Relaxed structures: Sm2Te3

In Sm2Te3, every Te atom was replaced by S or Se. Each began in the structure of Sm2Te3, and the atoms and the lattice relaxed within its symmetry.

Sm2Te3 (Pnma), spin-polarized, relaxed in LDA:
{"group": "Pnma", "cell": {"a": 12.002, "b": 4.356, "c": 11.385}, "sites": [["Sm", "4c", 0.0072, 0.25, 0.8157], ["Sm", "4c", 0.1886, 0.25, 0.4995], ["Te", "4c", 0.0468, 0.75, 0.6292], ["Te", "4c", 0.1304, 0.25, 0.0599], ["Te", "4c", 0.2331, 0.75, 0.2958]]}

Sm2S3 (Pnma), spin-polarized, relaxed in LDA:
{"group": "Pnma", "cell": {"a": 10.566, "b": 3.904, "c": 10.19}, "sites": [["S", "4c", 0.0497, 0.75, 0.6305], ["S", "4c", 0.1259, 0.25, 0.0558], ["S", "4c", 0.2332, 0.75, 0.2951], ["Sm", "4c", 0.0039, 0.25, 0.8155], ["Sm", "4c", 0.1876, 0.25, 0.4929]]}
